Relaxed structures: CdGe2I6

Shear strain was applied to CdGe2I6 between [11-20] and [1-100]. The strain is the decrease of the right angle between them, in hundredths of a radian. Indices refer to the conventional cell of the ordered crystal (P-3m1). Only the atoms relaxed in the strained cells.

CdGe2I6 (P-3m1), +0.75% shear strain between [11-20] and [1-100], relaxed in rev-vdW-DF2 (VASP):
{"group": "P-1", "cell": {"a": 4.227, "b": 4.241, "c": 20.76, "alpha": 90.0, "beta": 90.0, "gamma": 119.68}, "sites": [["Cd", "1c", 0, 0.5, 0], ["Ge", "2i", 0.3333, 0.1668, 0.333], ["I", "2i", 0, 0.4983, 0.7521], ["I", "2i", 0.3333, 0.1681, 0.5818], ["I", "2i", 0.3333, 0.1662, 0.0842]]}

CdGe2I6 (P-3m1), +1.5% shear strain between [11-20] and [1-100], relaxed in rev-vdW-DF2 (VASP):
{"group": "P-1", "cell": {"a": 4.214, "b": 4.241, "c": 20.76, "alpha": 90.0, "beta": 90.0, "gamma": 119.35}, "sites": [["Cd", "1c", 0, 0.5, 0], ["Ge", "2i", 0.3334, 0.167, 0.333], ["I", "2i", 0.0001, 0.4966, 0.7521], ["I", "2i", 0.3332, 0.1695, 0.5818], ["I", "2i", 0.3333, 0.1657, 0.0842]]}

CdGe2I6 (P-3m1), +2.25% shear strain between [11-20] and [1-100], relaxed in rev-vdW-DF2 (VASP):
{"group": "P-1", "cell": {"a": 4.2, "b": 4.241, "c": 20.76, "alpha": 90.0, "beta": 90.0, "gamma": 119.03}, "sites": [["Cd", "1c", 0, 0.5, 0], ["Ge", "2i", 0.3334, 0.1672, 0.3329], ["I", "2i", 0.0002, 0.4949, 0.7521], ["I", "2i", 0.3332, 0.1709, 0.5819], ["I", "2i", 0.3333, 0.1652, 0.0842]]}
